Relaxed structures: PbO

The amount of Ta in PbO was varied, by putting it in place of one Pb atom in cells of 40, 16 and 8 atoms. In each cell the atoms and the lattice relaxed.

PbO (P4/nmm), relaxed in rVV10 (our DFT code):
{"group": "P4/nmm", "origin": 2, "cell": {"a": 4.081, "c": 4.991}, "sites": [["O", "2a", 0.25, 0.75, 0], ["Pb", "2c", 0.25, 0.25, 0.7607]]}

PbO (P4/nmm), relaxed in LDA (GPAW):
{"group": "P4/nmm", "origin": 2, "cell": {"a": 3.927, "c": 4.883}, "sites": [["O", "2a", 0.25, 0.75, 0], ["Pb", "2c", 0.25, 0.25, 0.7584]]}

Ta substituting for Pb in PbO (P4/nmm), 5% Ta, relaxed in rVV10 (our DFT code):
{"group": "I4", "cell": {"a": 12.945, "c": 9.739}, "sites": [["O", "8c", 0.0442, 0.3517, 0.6445], ["O", "8c", 0.0466, 0.3446, 0.1517], ["O", "8c", 0.0484, 0.8604, 0.1362], ["O", "8c", 0.0545, 0.8501, 0.6464], ["O", "8c", 0.2451, 0.7502, 0.1551], ["Pb", "2a", 0, 0, 0.5228], ["Pb", "4b", 0, 0.5, 0.2713], ["Pb", "8c", 0.0925, 0.1956, 0.7764], ["Pb", "8c", 0.1026, 0.6954, 0.0257], ["Pb", "8c", 0.103, 0.2039, 0.2744], ["Pb", "8c", 0.1043, 0.7003, 0.5259], ["Ta", "2a", 0, 0, 0.0888]]}

Ta substituting for Pb in PbO (P4/nmm), 5% Ta, relaxed in r2SCAN+rVV10 (our DFT code):
{"group": "I4", "cell": {"a": 12.615, "c": 9.714}, "sites": [["O", "8c", 0.0444, 0.3512, 0.3452], ["O", "8c", 0.0465, 0.345, 0.8506], ["O", "8c", 0.049, 0.8591, 0.8371], ["O", "8c", 0.0542, 0.8504, 0.3474], ["O", "8c", 0.2456, 0.7502, 0.8547], ["Pb", "2a", 0, 0, 0.2242], ["Pb", "4b", 0, 0.5, 0.4704], ["Pb", "8c", 0.0927, 0.1956, 0.4763], ["Pb", "8c", 0.1028, 0.204, 0.9734], ["Pb", "8c", 0.1031, 0.695, 0.7258], ["Pb", "8c", 0.1041, 0.7006, 0.2267], ["Ta", "2a", 0, 0, 0.7862]]}

Ta substituting for Pb in PbO (P4/nmm), 12.5% Ta, relaxed in rVV10 (our DFT code):
16
Lattice="-4.0454 -4.1303 4.8482 -4.052 4.052 4.7792 -4.1368 4.1368 -4.9172" pbc="T T T"
Pb -4.028 2.024 -1.26
O -6.23 1.916 -0.186
O -4.136 4.06 -0.155
O -8.127 4.068 -0.113
O -2.026 1.981 -0.044
Ta -6.26 0.12 0.736
O -6.42 6.401 0.687
O -4.359 0.273 0.756
Pb -6.121 4.049 1.129
Pb -2.007 -0.025 1.198
Pb -7.803 1.663 3.151
Pb -4.136 -2.004 3.481
Pb -4.034 1.933 3.588
O -12.108 4.142 4.593
O -6.07 2.041 4.694
Pb -6.099 -0.041 5.995

Ta substituting for Pb in PbO (P4/nmm), 12.5% Ta, relaxed in r2SCAN+rVV10 (our DFT code):
16
Lattice="-3.9472 -4.0106 4.8457 -3.9689 3.9689 4.7933 -4.0323 4.0323 -4.8981" pbc="T T T"
Pb -3.928 1.972 -1.213
O -7.89 0.117 -0.144
O -6.093 1.914 -0.144
O -4.027 3.961 -0.124
O -1.982 1.947 0.011
O -7.945 3.985 -0.041
O -4.233 0.267 0.608
O -6.265 6.236 0.556
Ta -6.11 0.133 0.752
Pb -1.975 -0.036 1.208
Pb -5.962 3.978 1.155
Pb -7.579 1.603 3.148
Pb -4.061 -1.915 3.542
Pb -3.938 1.899 3.633
O -5.927 1.998 4.722
Pb -5.971 -0.005 6.023

Ta substituting for Pb in PbO (P4/nmm), 25% Ta, relaxed in rVV10 (our DFT code):
{"group": "I4mm", "cell": {"a": 5.695, "c": 9.697}, "sites": [["O", "8c", 0.234, 0.234, 0.7333], ["Pb", "2a", 0, 0, 0.1129], ["Pb", "4b", 0, 0.5, 0.3903], ["Ta", "2a", 0, 0, 0.6732]]}

Ta substituting for Pb in PbO (P4/nmm), 25% Ta, relaxed in LDA (GPAW):
{"group": "I4mm", "cell": {"a": 5.464, "c": 9.373}, "sites": [["O", "8c", 0.2358, 0.2358, 0.7343], ["Pb", "2a", 0, 0, 0.1111], ["Pb", "4b", 0, 0.5, 0.3933], ["Ta", "2a", 0, 0, 0.6651]]}

Ta substituting for Pb in PbO (P4/nmm), 25% Ta, relaxed in r2SCAN+rVV10 (our DFT code):
{"group": "I4mm", "cell": {"a": 5.55, "c": 9.547}, "sites": [["O", "8c", 0.2358, 0.2358, 0.7338], ["Pb", "2a", 0, 0, 0.1127], ["Pb", "4b", 0, 0.5, 0.3914], ["Ta", "2a", 0, 0, 0.6692]]}
